YCo2NiO6 (Cmcm)

The starting structure is that of Mg2BiVO6 (Cmcm), with Mg replaced by Co, V replaced by Ni, and Bi replaced by Y.

VASP relaxed the atoms and the lattice in PBE+U, with PBE PAW potentials (O, Co, Ni_pv, Y_sv), a 520 eV cutoff, Gaussian smearing of 0.05 eV, U = 3.32 eV on Co d, U = 6.2 eV on Ni d and 4×4×4 k-points along the computed cell's own vectors. r2SCAN was run once at that geometry, with no U, from the same starting spins. The spins are collinear and spin–orbit coupling is left out, so no moment has an orbital part. An atom's moment is the part within a sphere round it, so the atoms' moments needn't add up to the cell's. In a test, such moments on V to Ni lay typically 0.2 to 0.4 μB from measured ordered moments. In a test, a search of spin orders like the one below ended with antiparallel spins for three in four known antiferromagnets, and with parallel ones for seven in eight ferromagnets.

Computing times, on virtual CPUs of a shared Intel Xeon server
Method | k-points | Work | Runs | Total CPU time
PBE+U (VASP) | 4×4×4 | 1 cell of 20 atoms, relaxed | 28 | 23 h
r2SCAN (VASP) | 4×4×4 | 1 cell of 20 atoms, fixed geometry | 1 | 49 min
A total includes any relaxation, mostly from another method's geometry, and further runs for band edges, spin states, other properties or references, whose cells and meshes can differ.

The atoms moved far, or the cell changed much in shape, as it relaxed. So its bonds may not be those of the starting structure. In a metal, r2SCAN tends to overstate moments. The PBE+U formation energy is against the pure elements, each relaxed by the same method but with no U on Co or Ni. It includes the fitted corrections of Wang et al. (2021) that the Materials Project uses: −0.687 eV for each O, −1.638 eV for each Co and −2.541 eV for each Ni. In a test on known compounds, such values lay typically 0.05 eV per atom from measured enthalpies, and over 0.18 in one case of ten. It doesn't show whether the crystal is stable against other compounds.

The crystal is orthorhombic (Cmcm). Its 20-atom cell in extended XYZ format, in Å:
20
Lattice="3.8626 -5.1253 0 3.8626 5.1253 0 0 0 5.8233" pbc="T T T"
O 5.69 2.468 1.456
O 2.035 -2.468 4.367
O 5.69 -2.468 4.367
O 2.035 2.468 1.456
O 3.863 -1.32 2.624
O 3.863 1.32 5.536
O 3.863 1.32 3.199
O 3.863 -1.32 0.288
O 1.351 0 0
O 6.374 0 2.912
O 1.351 0 2.912
O 6.374 0 0
Co 2.374 -0.982 1.456
Co 5.351 0.982 4.367
Co 5.351 -0.982 1.456
Co 2.374 0.982 4.367
Ni 3.863 1.929 1.456
Ni 3.863 -1.929 4.367
Y 3.863 3.865 4.367
Y 3.863 -3.865 1.456

Spin moments in μB, in the same order of atoms:
PBE+U: 0.36 0.36 0.36 0.36 0.02 0.02 0.02 0.02 0.07 0.07 0.07 0.07 2.72 2.72 2.72 2.72 −1.60 −1.60 0.04 0.04
r2SCAN: 0.36 0.36 0.36 0.36 −0.04 −0.04 −0.04 −0.04 0.12 0.12 0.12 0.12 2.60 2.60 2.60 2.60 −1.30 −1.30 0.04 0.04

Net spin moment of the 20-atom cell: PBE+U gives 10.00 μB, r2SCAN gives 10.00 μB
Formation energy: PBE+U gives −1.700 eV/atom
Volume: PBE+U gives 11.53 Å³ per atom

In PBE+U the state given has antiparallel spins that don't cancel, and no gap or one of under 0.1 eV. Its spins started with sizes of 4 μB on Co and 3 μB on Ni. The crystal was first relaxed from a start with parallel spins, and two other patterns of signs were then tried at that geometry. The lower lay 59 meV per atom of Co or Ni below the first state, so it was relaxed in its turn and is the one given. The first had parallel spins, with a net moment of 18.00 μB for this cell. An order that wasn't tried may lie lower. The same was done from low starting moments on Co and Ni, which ended 30 meV per atom higher, with up to 1.8 μB on Co or Ni. The relaxation kept the symmetry of the atoms and their starting spins. Any distortions of under 0.02 Å were then averaged out.